Relaxed structures: MnSi

A uniaxial stress strained MnSi along [110]. Positive strain is tensile. The atoms and the rest of the lattice relaxed, so that the only stress is the imposed one.

MnSi (P213), -2.4% uniaxial strain along [110], spin-polarized, relaxed in PBEsol (VASP):
{"group": "P2_1", "cell": {"a": 4.429, "b": 4.498, "c": 4.43, "beta": 91.67}, "sites": [["Mn", "2a", 0.1136, 0.1362, 0.1392], ["Mn", "2a", 0.3882, 0.3621, 0.6379], ["Si", "2a", 0.0951, 0.6552, 0.3456], ["Si", "2a", 0.4027, 0.8465, 0.8439]]}

MnSi (P213), -1.2% uniaxial strain along [110], spin-polarized, relaxed in PBEsol (VASP):
{"group": "P2_1", "cell": {"a": 4.45, "b": 4.484, "c": 4.451, "beta": 90.83}, "sites": [["Mn", "2a", 0.1132, 0.1367, 0.1381], ["Mn", "2a", 0.3877, 0.3625, 0.6375], ["Si", "2a", 0.0953, 0.6549, 0.3455], ["Si", "2a", 0.4036, 0.8459, 0.8447]]}

MnSi (P213), +1.2% uniaxial strain along [110], spin-polarized, relaxed in PBEsol (VASP):
{"group": "P2_1", "cell": {"a": 4.493, "b": 4.459, "c": 4.493, "beta": 90.83}, "sites": [["Mn", "2a", 0.1134, 0.6369, 0.6368], ["Mn", "2a", 0.3876, 0.8624, 0.1363], ["Si", "2a", 0.0944, 0.1551, 0.846], ["Si", "2a", 0.4045, 0.3457, 0.3453]]}

MnSi (P213), +2.4% uniaxial strain along [110], spin-polarized, relaxed in PBEsol (VASP):
{"group": "P2_1", "cell": {"a": 4.515, "b": 4.448, "c": 4.516, "beta": 91.64}, "sites": [["Mn", "2a", 0.1139, 0.6366, 0.6365], ["Mn", "2a", 0.3881, 0.8619, 0.1355], ["Si", "2a", 0.0933, 0.1555, 0.8465], ["Si", "2a", 0.4044, 0.346, 0.3452]]}

MnSi (P213), +2.4% uniaxial strain along [110], other dimensions held, spin-polarized, relaxed in PBEsol (VASP):
{"group": "P2_1", "cell": {"a": 4.526, "b": 4.472, "c": 4.526, "beta": 91.36}, "sites": [["Mn", "2a", 0.1142, 0.6363, 0.6363], ["Mn", "2a", 0.3875, 0.8625, 0.1355], ["Si", "2a", 0.0936, 0.1555, 0.8461], ["Si", "2a", 0.4046, 0.3458, 0.3449]]}
